Relaxed structures from a DFT study of N on C's site in C (Fd-3m)

They can include metastable forms and reference structures, such as a clean host or a free molecule. Learned potentials proposed many of the starting structures, and made any amorphous part.

A periodic cell (C279N, atomic moments summing to 0.7 μB), relaxed in r2SCAN:
280
Lattice="0 -7.1195 10.6792 -7.1195 -10.6792 0 10.6792 0 -7.1195" pbc="T T T"
C 9.364 -1.323 -6.671
C 4.881 -7.571 -5.782
C 6.671 -5.786 -5.784
C 8.455 -4.004 -5.785
C 8.462 -0.432 -5.782
C 2.965 -9.194 -5.635
C 2.205 -10.207 -4.874
C 3.978 -8.434 -4.873
C 5.78 -6.678 -4.895
C 7.564 -4.895 -4.895
C 5.788 -3.114 -4.896
C 9.346 -3.113 -4.896
C 7.57 -1.331 -4.896
C 3.112 -11.111 -4.011
C 1.31 -9.34 -3.979
C 4.881 -9.342 -4.011
C 6.671 -7.566 -4.005
C 3.111 -7.539 -3.979
C 4.893 -5.783 -4.002
C 6.676 -4.004 -4.005
C 4.898 -2.226 -4.007
C 8.457 -2.222 -4.006
C 6.675 -0.443 -4.004
C 2.226 -12.01 -3.118
C 0.433 -10.231 -3.101
C 4.001 -10.231 -3.117
C 5.78 -8.455 -3.118
C 2.217 -8.446 -3.102
C 0.441 -6.672 -3.111
C 4.002 -6.662 -3.101
C 7.563 -6.675 -3.116
C 2.224 -4.893 -3.113
C 5.787 -4.895 -3.115
C 4.008 -3.116 -3.117
C 7.567 -3.114 -3.116
C 5.788 -1.336 -3.117
C 3.115 -12.901 -2.227
C -2.22 -11.126 -2.228
C 1.333 -11.122 -2.223
C 4.891 -11.122 -2.227
C -0.452 -9.344 -2.217
C 3.111 -9.341 -2.221
C 1.33 -7.56 -2.217
C 4.893 -7.562 -2.222
C -0.448 -5.784 -2.223
C 3.116 -5.777 -2.217
C 6.676 -5.785 -2.224
C 1.336 -4.007 -2.227
C 4.897 -4.005 -2.225
C 8.456 -4.004 -2.225
C 3.12 -2.228 -2.229
C 6.677 -2.226 -2.225
C 2.227 -13.794 -1.335
C 0.447 -12.015 -1.334
C 4.004 -12.014 -1.335
C -1.337 -10.235 -1.332
C 2.224 -10.233 -1.333
C 5.782 -10.234 -1.336
C -3.116 -8.457 -1.335
C 0.441 -8.452 -1.329
C 4.004 -8.453 -1.332
C 7.564 -8.454 -1.336
C -1.338 -6.675 -1.333
C 2.224 -6.671 -1.33
C 5.787 -6.675 -1.333
C 0.444 -4.895 -1.335
C 4.008 -4.893 -1.331
C 7.567 -4.896 -1.334
C 2.231 -3.121 -1.339
C 5.789 -3.118 -1.335
C 4.013 -1.34 -1.34
C -3.991 -11.133 -0.454
C 1.344 -2.238 -0.453
C 3.116 -14.685 -0.444
C 1.336 -12.905 -0.444
C 4.894 -12.905 -0.444
C -0.444 -11.125 -0.444
C 3.114 -11.124 -0.443
C -2.226 -9.345 -0.444
C 1.333 -9.343 -0.442
C 4.894 -9.344 -0.444
C -4.014 -7.573 -0.445
C -0.448 -7.563 -0.442
C 3.115 -7.563 -0.443
C 6.677 -7.565 -0.442
C -2.229 -5.787 -0.445
C 1.334 -5.784 -0.443
C 4.898 -5.786 -0.443
C 8.457 -5.785 -0.443
C -0.445 -4.006 -0.446
C 3.119 -4.008 -0.445
C 6.678 -4.006 -0.444
C 4.901 -2.228 -0.447
N -6.545 -10.365 0.315
C 0.448 -13.796 0.447
C 4.004 -13.799 0.449
C -1.332 -12.016 0.445
C 2.226 -12.016 0.447
C 5.783 -12.015 0.446
C -3.112 -10.237 0.442
C 0.445 -10.235 0.446
C 4.005 -10.234 0.446
C -4.908 -8.473 0.449
C -1.337 -8.455 0.447
C 2.225 -8.454 0.446
C 5.786 -8.454 0.447
C -3.12 -6.679 0.446
C 0.444 -6.674 0.447
C 4.006 -6.675 0.447
C 7.57 -6.675 0.449
C -1.337 -4.896 0.445
C 2.226 -4.895 0.446
C 5.789 -4.896 0.447
C 9.347 -4.896 0.447
C 0.448 -3.118 0.442
C 4.012 -3.12 0.445
C 2.249 -1.358 0.437
C 1.337 -14.686 1.338
C -3.993 -12.915 1.332
C -0.443 -12.905 1.335
C 3.115 -12.907 1.338
C -5.765 -11.144 1.29
C -2.224 -11.125 1.334
C 1.335 -11.124 1.336
C 4.894 -11.124 1.336
C -4.008 -9.348 1.332
C -0.446 -9.344 1.336
C 3.115 -9.344 1.336
C 6.677 -9.343 1.337
C -2.228 -7.566 1.335
C 1.334 -7.564 1.335
C 4.897 -7.564 1.337
C 8.463 -7.565 1.342
C -0.446 -5.784 1.335
C 3.116 -5.785 1.336
C 6.678 -5.785 1.338
C 10.238 -5.788 1.336
C 1.336 -4.006 1.334
C 4.898 -4.007 1.335
C -0.442 -2.223 1.332
C 4.001 -15.592 2.237
C -1.334 -13.795 2.225
C 2.226 -13.798 2.23
C -6.679 -12.002 2.206
C -3.114 -12.015 2.222
C 0.446 -12.014 2.225
C 4.005 -12.016 2.227
C -4.908 -10.23 2.206
C -1.336 -10.234 2.225
C 2.225 -10.234 2.225
C 5.786 -10.234 2.226
C -3.118 -8.456 2.224
C 0.444 -8.454 2.225
C 4.006 -8.454 2.226
C 7.57 -8.452 2.227
C -1.337 -6.675 2.225
C 2.225 -6.675 2.225
C 5.787 -6.675 2.227
C 9.364 -6.671 2.237
C 0.445 -4.895 2.224
C 4.006 -4.895 2.225
C 7.569 -4.896 2.23
C 2.226 -3.115 2.222
C 1.342 -16.462 3.128
C -0.446 -14.682 3.117
C 3.112 -14.691 3.128
C -5.785 -12.896 3.106
C -2.227 -12.903 3.114
C 1.333 -12.903 3.117
C 4.892 -12.906 3.118
C -4.014 -11.124 3.106
C -0.446 -11.123 3.115
C 3.115 -11.124 3.115
C 6.676 -11.123 3.115
C -2.228 -9.344 3.113
C 1.335 -9.344 3.114
C 4.896 -9.344 3.115
C 8.463 -9.337 3.114
C -0.446 -7.564 3.114
C 3.115 -7.564 3.115
C 6.678 -7.562 3.117
C -2.225 -5.784 3.114
C 1.335 -5.784 3.114
C 4.896 -5.784 3.115
C -0.445 -4.003 3.113
C 3.114 -4.004 3.114
C -1.336 -15.573 4.006
C 2.204 -15.553 4.032
C -3.117 -13.793 4.004
C 0.431 -13.781 4.008
C 4.001 -13.796 4.008
C -4.898 -12.011 4
C -1.341 -12.01 4.004
C 2.224 -12.013 4.006
C 5.785 -12.014 4.005
C -3.121 -10.233 4
C 0.444 -10.233 4.004
C 4.006 -10.235 4.005
C 7.57 -10.231 4.005
C -1.337 -8.454 4.003
C 2.226 -8.455 4.004
C 5.788 -8.453 4.004
C 0.445 -6.675 4.004
C 4.006 -6.674 4.004
C 7.568 -6.671 4.008
C -1.334 -4.894 4.004
C 2.225 -4.894 4.003
C 0.444 -3.111 4
C -0.447 -16.461 4.898
C -2.227 -14.682 4.895
C 1.309 -14.658 4.899
C -4.008 -12.902 4.892
C -0.454 -12.896 4.894
C 3.112 -12.902 4.898
C -2.231 -11.122 4.892
C 1.333 -11.124 4.894
C 4.896 -11.124 4.895
C -4.009 -9.344 4.892
C -0.447 -9.344 4.893
C 3.116 -9.345 4.893
C 6.679 -9.341 4.894
C -2.226 -7.564 4.894
C 1.335 -7.565 4.893
C 4.897 -7.564 4.893
C -0.444 -5.784 4.893
C 3.115 -5.784 4.893
C 1.335 -4.002 4.892
C -3.115 -15.573 5.784
C 0.433 -15.566 5.793
C -4.896 -13.793 5.784
C -1.341 -13.789 5.786
C 2.216 -13.782 5.793
C -3.119 -12.012 5.783
C 0.439 -12.01 5.785
C 4.005 -12.013 5.785
C -1.338 -10.232 5.782
C 2.226 -10.236 5.782
C 0.445 -8.455 5.782
C 4.008 -8.455 5.782
C -1.334 -6.675 5.783
C 2.226 -6.675 5.782
C 5.785 -6.673 5.785
C 0.446 -4.894 5.782
C -2.224 -16.463 6.673
C -4.006 -14.683 6.674
C -0.453 -14.679 6.679
C -2.23 -12.901 6.675
C 1.33 -12.898 6.678
C -4.008 -11.123 6.674
C -0.448 -11.124 6.672
C 3.115 -11.124 6.674
C -2.226 -9.343 6.674
C 1.336 -9.348 6.669
C -0.444 -7.565 6.672
C 3.118 -7.566 6.669
C 1.336 -5.785 6.672
C -3.109 -17.356 7.558
C -4.894 -15.577 7.563
C -1.339 -15.572 7.568
C -3.118 -13.793 7.565
C -1.338 -12.014 7.565
C -3.116 -10.234 7.564
C 0.445 -10.239 7.558
C -1.332 -8.456 7.563
C 2.23 -8.46 7.556
C 0.449 -6.678 7.56
C -3.995 -16.467 8.443
C -0.442 -9.355 8.443
C 1.344 -7.573 8.44
C -5.785 -14.693 8.462
C -2.229 -14.683 8.456
C -4.008 -12.906 8.456
C -2.227 -11.123 8.455
C -4.871 -17.362 9.32
C -4.898 -13.798 9.347
C -3.116 -12.015 9.345
C -1.332 -10.235 9.343
C 0.453 -8.478 9.32
C -5.765 -16.509 10.214
C -0.399 -7.584 10.214

A periodic cell (C127N, charge +1), relaxed in HSE06:
128
Lattice="7.1195 -7.1195 0 7.1195 0 7.1195 0 -7.1195 7.1195" pbc="T T T"
C 6.667 -5.778 1.341
C 4.896 -4.005 1.338
C 3.116 -2.225 1.338
C 1.342 -0.452 1.342
C 7.557 -8.453 2.223
C 5.784 -6.681 2.223
C 4.003 -4.895 2.224
C 2.224 -3.115 2.224
C 6.675 -7.564 3.118
C 4.895 -5.781 3.114
C 8.454 -5.785 3.117
C 3.116 -4.004 3.114
C 6.672 -4.005 3.114
C 1.339 -2.224 3.113
C 4.896 -2.225 3.115
C 3.115 -0.449 3.114
C 7.561 -10.233 4.003
C 5.782 -8.455 4.005
C 9.343 -8.454 4.005
C 4.003 -6.676 4.004
C 7.563 -6.674 4.006
C 2.224 -4.894 4.003
C 5.784 -4.895 4.004
C 4.003 -3.114 4.004
C 6.675 -9.344 4.894
C 4.896 -7.564 4.894
C 8.455 -7.564 4.895
C 3.116 -5.78 4.893
C 6.675 -5.784 4.895
C 10.234 -5.784 4.894
C 1.339 -4.004 4.893
C 4.895 -4.003 4.893
C 8.455 -4.005 4.894
C 3.116 -2.225 4.894
C 6.672 -2.224 4.894
C 4.896 -0.448 4.895
C 7.556 -12.014 5.784
C 5.782 -10.233 5.783
C 9.343 -10.233 5.784
C 4.004 -8.454 5.783
C 7.563 -8.453 5.784
C 11.123 -8.454 5.784
C 2.223 -6.68 5.785
C 5.783 -6.674 5.784
C 9.343 -6.673 5.784
C 4.005 -4.894 5.784
C 7.563 -4.894 5.784
C 5.784 -3.115 5.784
C 6.675 -11.121 6.673
C 4.895 -9.343 6.674
C 8.455 -9.343 6.673
C 3.118 -7.563 6.674
C 6.675 -7.564 6.674
C 10.234 -7.564 6.673
C 1.343 -5.775 6.664
C 4.896 -5.784 6.674
C 8.454 -5.784 6.674
C 12.011 -5.783 6.674
C 3.116 -4.004 6.67
C 6.675 -4.005 6.674
C 10.234 -4.004 6.674
C 4.896 -2.224 6.671
C 8.454 -2.227 6.674
C 6.667 -0.451 6.667
N 7.566 -13.794 7.564
C 5.785 -12.015 7.556
C 9.342 -12.015 7.57
C 4.004 -10.234 7.561
C 7.563 -10.232 7.563
C 11.123 -10.234 7.566
C 2.223 -8.453 7.557
C 5.784 -8.454 7.564
C 9.343 -8.454 7.563
C 12.904 -8.452 7.571
C 4.006 -6.674 7.564
C 7.563 -6.674 7.564
C 11.121 -6.674 7.564
C 5.784 -4.894 7.564
C 9.343 -4.895 7.564
C 7.563 -3.116 7.564
C 8.454 -11.121 8.452
C 6.675 -9.343 8.453
C 10.234 -9.344 8.453
C 4.896 -7.564 8.454
C 8.455 -7.564 8.453
C 12.011 -7.564 8.454
C 3.118 -5.785 8.454
C 6.675 -5.784 8.453
C 10.234 -5.784 8.454
C 4.895 -4.005 8.454
C 8.455 -4.005 8.454
C 6.675 -2.227 8.454
C 9.341 -13.788 9.342
C 7.57 -12.015 9.342
C 11.123 -12.013 9.344
C 5.784 -10.233 9.343
C 9.343 -10.233 9.344
C 12.901 -10.234 9.344
C 4.004 -8.454 9.343
C 7.563 -8.454 9.343
C 11.122 -8.456 9.345
C 5.784 -6.674 9.343
C 9.343 -6.675 9.343
C 7.563 -4.894 9.343
C 10.235 -11.123 10.233
C 8.454 -9.344 10.233
C 12.014 -9.344 10.234
C 6.675 -7.564 10.232
C 10.234 -7.564 10.233
C 4.895 -5.785 10.233
C 8.455 -5.784 10.232
C 6.675 -4.004 10.233
C 11.123 -13.792 11.123
C 9.344 -12.013 11.123
C 12.901 -12.012 11.122
C 7.565 -10.234 11.123
C 11.122 -10.234 11.123
C 5.784 -8.453 11.123
C 9.343 -8.455 11.123
C 7.563 -6.674 11.12
C 12.014 -11.123 12.013
C 10.235 -9.344 12.013
C 8.454 -7.563 12.01
C 6.675 -5.783 12.009
C 12.904 -13.786 12.904
C 11.122 -12.012 12.902
C 9.343 -10.234 12.902
C 7.57 -8.452 12.905

A periodic cell (C127N, net moment 1 μB), relaxed in HSE06:
128
Lattice="7.1195 -7.1195 0 7.1195 0 7.1195 0 -7.1195 7.1195" pbc="T T T"
C 4.877 -3.986 1.335
C 3.124 -2.233 1.33
C 1.359 -0.469 1.286
C 6.532 -5.637 1.482
C 7.562 -8.445 2.204
C 5.767 -6.654 2.242
C 3.997 -4.891 2.228
C 2.225 -3.115 2.221
C 6.677 -7.557 3.104
C 4.877 -5.784 3.133
C 8.447 -5.785 3.105
C 3.112 -4.004 3.115
C 6.675 -3.985 3.134
C 1.338 -2.221 3.105
C 4.895 -2.221 3.115
C 3.111 -0.447 3.105
C 7.566 -10.237 4.002
C 5.789 -8.455 3.997
C 9.344 -8.455 3.999
C 4.002 -6.676 4.006
C 7.565 -6.675 3.998
C 2.225 -4.898 4.004
C 5.78 -4.891 4.012
C 4.004 -3.115 4.004
C 6.678 -9.348 4.891
C 4.901 -7.567 4.89
C 8.457 -7.566 4.89
C 3.124 -5.789 4.886
C 6.677 -5.785 4.892
C 10.239 -5.787 4.891
C 1.338 -4.014 4.898
C 4.895 -4.004 4.898
C 8.459 -4.01 4.889
C 3.117 -2.226 4.892
C 6.68 -2.233 4.886
C 4.905 -0.447 4.898
C 7.562 -12.035 5.793
C 5.789 -10.241 5.783
C 9.344 -10.239 5.783
C 4.015 -8.463 5.776
C 7.567 -8.458 5.781
C 11.128 -8.455 5.783
C 2.249 -6.685 5.759
C 5.788 -6.678 5.781
C 9.348 -6.678 5.78
C 4.004 -4.898 5.784
C 7.567 -4.899 5.781
C 5.787 -3.115 5.783
C 6.725 -0.47 6.649
C 6.677 -11.134 6.682
C 4.901 -9.349 6.671
C 8.457 -9.349 6.672
C 3.131 -7.575 6.663
C 6.679 -7.568 6.671
C 10.24 -7.566 6.673
C 1.358 -5.833 6.65
C 4.899 -5.788 6.671
C 8.459 -5.788 6.671
C 12.026 -5.786 6.682
C 3.111 -4.014 6.673
C 6.679 -4.008 6.671
C 10.241 -4.01 6.671
C 4.905 -2.221 6.672
C 8.466 -2.24 6.663
N 7.699 -13.933 7.426
C 5.767 -11.996 7.585
C 9.333 -12.035 7.566
C 4.002 -10.232 7.562
C 7.564 -10.24 7.563
C 11.126 -10.237 7.562
C 2.249 -8.48 7.553
C 5.788 -8.458 7.561
C 9.347 -8.458 7.561
C 12.924 -8.445 7.565
C 4.01 -6.681 7.558
C 7.567 -6.678 7.56
C 11.13 -6.675 7.563
C 5.787 -4.898 7.561
C 9.347 -4.899 7.561
C 7.57 -3.121 7.558
C 3.118 -5.79 8.448
C 4.898 -4.008 8.449
C 6.681 -2.227 8.448
C 8.448 -11.133 8.453
C 6.677 -9.346 8.453
C 10.239 -9.348 8.451
C 4.899 -7.568 8.45
C 8.459 -7.568 8.45
C 12.026 -7.557 8.452
C 6.679 -5.788 8.45
C 10.237 -5.786 8.453
C 8.459 -4.008 8.45
C 9.333 -13.792 9.322
C 11.127 -12.019 9.339
C 5.78 -10.227 9.348
C 9.345 -10.241 9.339
C 12.908 -10.238 9.339
C 4.004 -8.455 9.341
C 7.567 -8.457 9.34
C 11.131 -8.456 9.338
C 5.787 -6.678 9.34
C 9.347 -6.678 9.34
C 7.567 -4.898 9.34
C 7.543 -11.995 9.363
C 10.239 -11.13 10.228
C 8.459 -9.349 10.229
C 12.021 -9.348 10.228
C 6.679 -7.568 10.23
C 10.24 -7.567 10.229
C 4.898 -5.789 10.231
C 8.459 -5.788 10.23
C 6.68 -4.008 10.231
C 11.125 -13.796 11.121
C 9.345 -12.019 11.116
C 12.908 -12.019 11.12
C 7.565 -10.231 11.127
C 11.13 -10.24 11.118
C 5.787 -8.455 11.123
C 9.352 -8.463 11.113
C 7.57 -6.681 11.118
C 12.021 -11.13 12.011
C 10.243 -9.352 12.006
C 8.466 -7.576 11.998
C 6.681 -5.79 12.011
C 12.924 -13.793 12.913
C 11.131 -12.02 12.903
C 9.352 -10.246 12.896
C 7.575 -8.48 12.878

A periodic cell (C127N, charge -1), relaxed in HSE06:
128
Lattice="7.1195 -7.1195 0 7.1195 0 7.1195 0 -7.1195 7.1195" pbc="T T T"
C 4.87 -3.981 1.328
C 3.123 -2.232 1.329
C 1.36 -0.472 1.271
C 6.511 -5.608 1.508
C 7.56 -8.44 2.201
C 5.77 -6.63 2.241
C 3.997 -4.891 2.228
C 2.225 -3.115 2.221
C 6.673 -7.55 3.098
C 4.872 -5.791 3.137
C 8.441 -5.781 3.098
C 3.112 -4.004 3.115
C 6.681 -3.978 3.141
C 1.336 -2.219 3.103
C 4.895 -2.22 3.115
C 3.109 -0.445 3.103
C 7.565 -10.237 4.002
C 5.792 -8.452 3.995
C 9.342 -8.453 3.998
C 3.996 -6.673 4.011
C 7.563 -6.673 3.995
C 2.225 -4.898 4.004
C 5.78 -4.89 4.011
C 4.003 -3.114 4.005
C 6.678 -9.347 4.891
C 4.9 -7.567 4.887
C 8.455 -7.564 4.89
C 3.124 -5.791 4.887
C 6.676 -5.784 4.892
C 10.239 -5.786 4.891
C 1.336 -4.016 4.9
C 4.895 -4.005 4.899
C 8.459 -4.009 4.888
C 3.116 -2.225 4.894
C 6.682 -2.233 4.886
C 4.907 -0.446 4.9
C 7.561 -12.038 5.8
C 5.792 -10.243 5.786
C 9.342 -10.24 5.785
C 4.018 -8.463 5.776
C 7.565 -8.457 5.782
C 11.129 -8.454 5.784
C 2.254 -6.682 5.754
C 5.787 -6.677 5.779
C 9.347 -6.676 5.781
C 4.004 -4.898 5.783
C 7.567 -4.898 5.779
C 5.787 -3.115 5.783
C 1.359 -5.848 6.648
C 6.741 -0.474 6.645
C 6.673 -11.141 6.689
C 4.9 -9.352 6.672
C 8.455 -9.349 6.675
C 3.134 -7.577 6.662
C 6.677 -7.567 6.672
C 10.241 -7.565 6.674
C 4.899 -5.788 6.671
C 8.459 -5.786 6.671
C 12.034 -5.783 6.689
C 3.108 -4.016 6.674
C 6.679 -4.008 6.671
C 10.243 -4.009 6.671
C 4.907 -2.219 6.673
C 8.469 -2.244 6.661
N 0.648 -6.889 7.352
C 5.769 -11.996 7.609
C 9.325 -12.039 7.568
C 3.994 -10.226 7.566
C 7.563 -10.243 7.565
C 11.126 -10.237 7.562
C 2.254 -8.484 7.556
C 5.787 -8.459 7.561
C 9.346 -8.457 7.562
C 12.927 -8.44 7.565
C 4.009 -6.681 7.558
C 7.567 -6.678 7.56
C 11.134 -6.674 7.564
C 5.787 -4.898 7.561
C 9.349 -4.898 7.561
C 7.569 -3.121 7.558
C 3.113 -5.791 8.448
C 6.681 -2.224 8.448
C 8.442 -11.14 8.457
C 6.676 -9.346 8.455
C 10.239 -9.347 8.452
C 4.899 -7.568 8.45
C 8.458 -7.567 8.452
C 12.034 -7.551 8.455
C 6.679 -5.788 8.451
C 10.238 -5.784 8.454
C 4.897 -4.008 8.451
C 8.459 -4.008 8.45
C 9.327 -13.79 9.319
C 11.123 -12.019 9.339
C 5.78 -10.227 9.349
C 9.342 -10.242 9.337
C 12.908 -10.236 9.339
C 4.004 -8.455 9.34
C 7.567 -8.46 9.341
C 11.133 -8.452 9.335
C 5.786 -6.677 9.341
C 9.349 -6.677 9.34
C 7.567 -4.897 9.341
C 7.52 -11.995 9.362
C 10.236 -11.129 10.229
C 8.458 -9.351 10.23
C 12.021 -9.344 10.228
C 6.679 -7.567 10.231
C 10.242 -7.567 10.23
C 4.897 -5.787 10.232
C 8.458 -5.788 10.23
C 6.678 -4.007 10.232
C 11.125 -13.796 11.121
C 9.341 -12.021 11.115
C 12.908 -12.019 11.123
C 7.561 -10.224 11.134
C 11.13 -10.24 11.118
C 5.787 -8.456 11.123
C 9.352 -8.463 11.11
C 7.57 -6.681 11.118
C 12.021 -11.13 12.014
C 10.243 -9.352 12.006
C 8.468 -7.578 11.995
C 6.681 -5.791 12.015
C 12.927 -13.793 12.918
C 11.133 -12.023 12.906
C 9.352 -10.248 12.895
C 7.574 -8.485 12.873

A periodic cell (C127N, charge +1), relaxed in DD-RSH-CAM:
128
Lattice="7.1195 -7.1195 0 7.1195 0 7.1195 0 -7.1195 7.1195" pbc="T T T"
C 6.667 -5.778 1.341
C 4.896 -4.005 1.338
C 3.116 -2.225 1.338
C 1.342 -0.452 1.342
C 7.557 -8.453 2.223
C 5.784 -6.681 2.223
C 4.003 -4.895 2.224
C 2.224 -3.115 2.224
C 6.675 -7.564 3.118
C 4.895 -5.781 3.114
C 8.454 -5.785 3.117
C 3.116 -4.004 3.114
C 6.672 -4.005 3.114
C 1.339 -2.224 3.113
C 4.896 -2.225 3.115
C 3.115 -0.449 3.114
C 7.561 -10.233 4.003
C 5.782 -8.455 4.005
C 9.343 -8.454 4.005
C 4.003 -6.676 4.004
C 7.563 -6.674 4.006
C 2.224 -4.894 4.003
C 5.784 -4.895 4.004
C 4.003 -3.114 4.004
C 6.675 -9.344 4.894
C 4.896 -7.564 4.894
C 8.455 -7.564 4.895
C 3.116 -5.78 4.893
C 6.675 -5.784 4.895
C 10.234 -5.784 4.894
C 1.339 -4.004 4.893
C 4.895 -4.003 4.893
C 8.455 -4.005 4.894
C 3.116 -2.225 4.894
C 6.672 -2.224 4.894
C 4.896 -0.448 4.895
C 7.556 -12.014 5.784
C 5.782 -10.233 5.783
C 9.343 -10.233 5.784
C 4.004 -8.454 5.783
C 7.563 -8.453 5.784
C 11.123 -8.454 5.784
C 2.223 -6.68 5.785
C 5.783 -6.674 5.784
C 9.343 -6.673 5.784
C 4.005 -4.894 5.784
C 7.563 -4.894 5.784
C 5.784 -3.115 5.784
C 6.675 -11.121 6.673
C 4.895 -9.343 6.674
C 8.455 -9.343 6.673
C 3.118 -7.563 6.674
C 6.675 -7.564 6.674
C 10.234 -7.564 6.673
C 1.343 -5.775 6.664
C 4.896 -5.784 6.674
C 8.454 -5.784 6.674
C 12.011 -5.783 6.674
C 3.116 -4.004 6.67
C 6.675 -4.005 6.674
C 10.234 -4.004 6.674
C 4.896 -2.224 6.671
C 8.454 -2.227 6.674
C 6.667 -0.451 6.667
N 7.566 -13.794 7.564
C 5.785 -12.015 7.556
C 9.342 -12.015 7.57
C 4.004 -10.234 7.561
C 7.563 -10.232 7.563
C 11.123 -10.234 7.566
C 2.223 -8.453 7.557
C 5.784 -8.454 7.564
C 9.343 -8.454 7.563
C 12.904 -8.452 7.571
C 4.006 -6.674 7.564
C 7.563 -6.674 7.564
C 11.121 -6.674 7.564
C 5.784 -4.894 7.564
C 9.343 -4.895 7.564
C 7.563 -3.116 7.564
C 8.454 -11.121 8.452
C 6.675 -9.343 8.453
C 10.234 -9.344 8.453
C 4.896 -7.564 8.454
C 8.455 -7.564 8.453
C 12.011 -7.564 8.454
C 3.118 -5.785 8.454
C 6.675 -5.784 8.453
C 10.234 -5.784 8.454
C 4.895 -4.005 8.454
C 8.455 -4.005 8.454
C 6.675 -2.227 8.454
C 9.341 -13.788 9.342
C 7.57 -12.015 9.342
C 11.123 -12.013 9.344
C 5.784 -10.233 9.343
C 9.343 -10.233 9.344
C 12.901 -10.234 9.344
C 4.004 -8.454 9.343
C 7.563 -8.454 9.343
C 11.122 -8.456 9.345
C 5.784 -6.674 9.343
C 9.343 -6.675 9.343
C 7.563 -4.894 9.343
C 10.235 -11.123 10.233
C 8.454 -9.344 10.233
C 12.014 -9.344 10.234
C 6.675 -7.564 10.232
C 10.234 -7.564 10.233
C 4.895 -5.785 10.233
C 8.455 -5.784 10.232
C 6.675 -4.004 10.233
C 11.123 -13.792 11.123
C 9.344 -12.013 11.123
C 12.901 -12.012 11.122
C 7.565 -10.234 11.123
C 11.122 -10.234 11.123
C 5.784 -8.453 11.123
C 9.343 -8.455 11.123
C 7.563 -6.674 11.12
C 12.014 -11.123 12.013
C 10.235 -9.344 12.013
C 8.454 -7.563 12.01
C 6.675 -5.783 12.009
C 12.904 -13.786 12.904
C 11.122 -12.012 12.902
C 9.343 -10.234 12.902
C 7.57 -8.452 12.905

A periodic cell (C127N, net moment 1 μB), relaxed in DD-RSH-CAM:
128
Lattice="7.1195 -7.1195 0 7.1195 0 7.1195 0 -7.1195 7.1195" pbc="T T T"
C 4.877 -3.986 1.335
C 3.124 -2.233 1.33
C 1.359 -0.469 1.284
C 6.532 -5.636 1.482
C 7.562 -8.445 2.203
C 5.767 -6.654 2.242
C 3.997 -4.891 2.228
C 2.225 -3.115 2.221
C 6.677 -7.557 3.104
C 4.877 -5.784 3.133
C 8.447 -5.785 3.105
C 3.112 -4.004 3.115
C 6.675 -3.985 3.134
C 1.338 -2.221 3.105
C 4.895 -2.221 3.115
C 3.111 -0.447 3.105
C 7.566 -10.237 4.002
C 5.789 -8.455 3.997
C 9.344 -8.455 3.999
C 4.002 -6.676 4.006
C 7.565 -6.675 3.998
C 2.225 -4.898 4.004
C 5.78 -4.891 4.012
C 4.004 -3.115 4.004
C 6.678 -9.348 4.891
C 4.901 -7.567 4.89
C 8.457 -7.566 4.89
C 3.124 -5.789 4.886
C 6.677 -5.785 4.892
C 10.239 -5.787 4.891
C 1.338 -4.014 4.899
C 4.895 -4.004 4.899
C 8.459 -4.01 4.889
C 3.117 -2.227 4.892
C 6.681 -2.233 4.886
C 4.905 -0.447 4.898
C 7.562 -12.036 5.794
C 5.789 -10.241 5.783
C 9.344 -10.239 5.783
C 4.015 -8.463 5.776
C 7.567 -8.458 5.78
C 11.128 -8.455 5.783
C 2.249 -6.685 5.759
C 5.788 -6.678 5.781
C 9.348 -6.678 5.78
C 4.004 -4.898 5.784
C 7.567 -4.899 5.781
C 5.787 -3.115 5.783
C 6.727 -0.47 6.649
C 6.677 -11.134 6.682
C 4.901 -9.349 6.671
C 8.457 -9.349 6.672
C 3.131 -7.575 6.663
C 6.679 -7.568 6.671
C 10.24 -7.566 6.673
C 1.358 -5.835 6.651
C 4.899 -5.788 6.671
C 8.459 -5.788 6.67
C 12.026 -5.786 6.682
C 3.111 -4.014 6.673
C 6.679 -4.008 6.671
C 10.241 -4.01 6.671
C 4.905 -2.22 6.672
C 8.467 -2.24 6.663
N 7.696 -13.931 7.428
C 5.767 -11.996 7.585
C 9.332 -12.036 7.566
C 4.002 -10.232 7.563
C 7.564 -10.24 7.563
C 11.125 -10.237 7.562
C 2.249 -8.48 7.553
C 5.788 -8.458 7.561
C 9.347 -8.458 7.561
C 12.925 -8.445 7.565
C 4.01 -6.681 7.558
C 7.567 -6.678 7.56
C 11.13 -6.675 7.563
C 5.787 -4.898 7.561
C 9.347 -4.899 7.561
C 7.57 -3.121 7.558
C 3.118 -5.79 8.448
C 4.898 -4.008 8.449
C 6.681 -2.228 8.448
C 8.448 -11.134 8.453
C 6.677 -9.346 8.453
C 10.239 -9.348 8.451
C 4.899 -7.568 8.45
C 8.459 -7.568 8.45
C 12.026 -7.557 8.452
C 6.679 -5.788 8.45
C 10.237 -5.786 8.453
C 8.459 -4.008 8.45
C 9.332 -13.792 9.322
C 11.127 -12.019 9.339
C 5.78 -10.227 9.348
C 9.345 -10.241 9.339
C 12.908 -10.238 9.339
C 4.004 -8.455 9.34
C 7.567 -8.458 9.34
C 11.131 -8.455 9.338
C 5.787 -6.678 9.34
C 9.347 -6.678 9.34
C 7.567 -4.898 9.34
C 7.542 -11.994 9.363
C 10.239 -11.13 10.228
C 8.459 -9.349 10.229
C 12.022 -9.348 10.227
C 6.679 -7.568 10.23
C 10.241 -7.567 10.229
C 4.898 -5.789 10.231
C 8.459 -5.788 10.23
C 6.68 -4.008 10.231
C 11.125 -13.796 11.121
C 9.345 -12.019 11.116
C 12.908 -12.019 11.12
C 7.565 -10.231 11.127
C 11.13 -10.24 11.118
C 5.787 -8.455 11.123
C 9.352 -8.463 11.113
C 7.57 -6.681 11.118
C 12.021 -11.13 12.011
C 10.243 -9.352 12.006
C 8.467 -7.576 11.998
C 6.681 -5.791 12.011
C 12.925 -13.793 12.913
C 11.131 -12.02 12.903
C 9.352 -10.246 12.896
C 7.575 -8.48 12.878
